Relaxed structures: MgTiO3

The crystal structure of MgTiO3 was changed from I4/mcm to R-3 or Pnma. The composition was held, and the atoms and the lattice relaxed within each structure's symmetry.

MgTiO3 (I4/mcm), unstable to distortion according to a learned potential, relaxed in PBE (VASP):
{"group": "I4/mcm", "cell": {"a": 5.313, "c": 7.534}, "sites": [["Mg", "4b", 0, 0.5, 0.25], ["O", "4a", 0, 0, 0.25], ["O", "8h", 0.1673, 0.3327, 0], ["Ti", "4c", 0, 0, 0]]}

MgTiO3 (Pnma), unstable to distortion according to a learned potential, relaxed in PBE (VASP):
{"group": "Pnma", "cell": {"a": 5.311, "b": 7.468, "c": 5.088}, "sites": [["Mg", "4c", 0.0571, 0.75, 0.9886], ["O", "4c", 0.0563, 0.25, 0.6245], ["O", "8d", 0.1883, 0.0658, 0.1835], ["Ti", "4b", 0, 0, 0.5]]}
